Relaxed structures: InAlS3

A uniaxial stress strained InAlS3 along [11-20]. Positive strain is tensile. Indices refer to the conventional cell of the ordered crystal (P63/mmc). The atoms and the rest of the lattice relaxed, so that the only stress is the imposed one.

InAlS3 (P63/mmc), relaxed in PBEsol (VASP):
{"group": "P6_3/mmc", "cell": {"a": 3.937, "c": 15.209}, "sites": [["Al", "2c", "1/3", "2/3", 0.25], ["In", "2a", 0, 0, 0], ["S", "2b", 0, 0, 0.25], ["S", "4f", "1/3", "2/3", 0.0895]]}

InAlS3 (P63/mmc), -1% uniaxial strain along [11-20], relaxed in PBEsol (VASP):
{"group": "Cmcm", "cell": {"a": 3.897, "b": 6.863, "c": 15.224}, "sites": [["Al", "4c", 0, 0.3365, 0.25], ["In", "4a", 0, 0, 0], ["S", "4c", 0, 0.0051, 0.25], ["S", "8f", 0, 0.3325, 0.0896]]}

InAlS3 (P63/mmc), -1% uniaxial strain along [11-20], relaxed in LDA (CP2K):
{"group": "Cmcm", "cell": {"a": 3.87, "b": 6.815, "c": 15.107}, "sites": [["Al", "4c", 0, 0.3363, 0.25], ["In", "4a", 0, 0, 0], ["S", "4c", 0, 0.0049, 0.25], ["S", "8f", 0, 0.3323, 0.0897]]}

InAlS3 (P63/mmc), -0.5% uniaxial strain along [11-20], relaxed in PBEsol (VASP):
{"group": "Cmcm", "cell": {"a": 3.917, "b": 6.841, "c": 15.217}, "sites": [["Al", "4c", 0, 0.3349, 0.25], ["In", "4a", 0, 0, 0], ["S", "4c", 0, 0.0026, 0.25], ["S", "8f", 0, 0.3329, 0.0896]]}

InAlS3 (P63/mmc), -0.5% uniaxial strain along [11-20], relaxed in LDA (CP2K):
{"group": "Cmcm", "cell": {"a": 3.89, "b": 6.794, "c": 15.099}, "sites": [["Al", "4c", 0, 0.3348, 0.25], ["In", "4a", 0, 0, 0], ["S", "4c", 0, 0.0025, 0.25], ["S", "8f", 0, 0.3328, 0.0897]]}

InAlS3 (P63/mmc), +0.5% uniaxial strain along [11-20], relaxed in PBEsol (VASP):
{"group": "Cmcm", "cell": {"a": 3.957, "b": 6.796, "c": 15.201}, "sites": [["Al", "4c", 0, 0.3316, 0.75], ["In", "4a", 0, 0, 0], ["S", "4c", 0, 0.0027, 0.25], ["S", "8f", 0, 0.3338, 0.5895]]}

InAlS3 (P63/mmc), +0.5% uniaxial strain along [11-20], relaxed in LDA (CP2K):
{"group": "Cmcm", "cell": {"a": 3.929, "b": 6.75, "c": 15.084}, "sites": [["Al", "4c", 0, 0.3318, 0.75], ["In", "4a", 0, 0, 0], ["S", "4c", 0, 0.0026, 0.25], ["S", "8f", 0, 0.3339, 0.5896]]}

InAlS3 (P63/mmc), +1% uniaxial strain along [11-20], relaxed in PBEsol (VASP):
{"group": "Cmcm", "cell": {"a": 3.976, "b": 6.774, "c": 15.192}, "sites": [["Al", "4c", 0, 0.33, 0.75], ["In", "4a", 0, 0, 0], ["S", "4c", 0, 0.0055, 0.25], ["S", "8f", 0, 0.3342, 0.5894]]}

InAlS3 (P63/mmc), +1% uniaxial strain along [11-20], other dimensions held, relaxed in PBEsol (VASP):
{"group": "Cmcm", "cell": {"a": 3.976, "b": 6.819, "c": 15.209}, "sites": [["Al", "4c", 0, 0.3312, 0.75], ["In", "4a", 0, 0, 0], ["S", "4c", 0, 0.0033, 0.25], ["S", "8f", 0, 0.3338, 0.5893]]}

InAlS3 (P63/mmc), +1% uniaxial strain along [11-20], other dimensions held, relaxed in LDA (CP2K):
{"group": "Cmcm", "cell": {"a": 3.949, "b": 6.772, "c": 15.093}, "sites": [["Al", "4c", 0, 0.3314, 0.75], ["In", "4a", 0, 0, 0], ["S", "4c", 0, 0.0032, 0.25], ["S", "8f", 0, 0.3339, 0.5895]]}
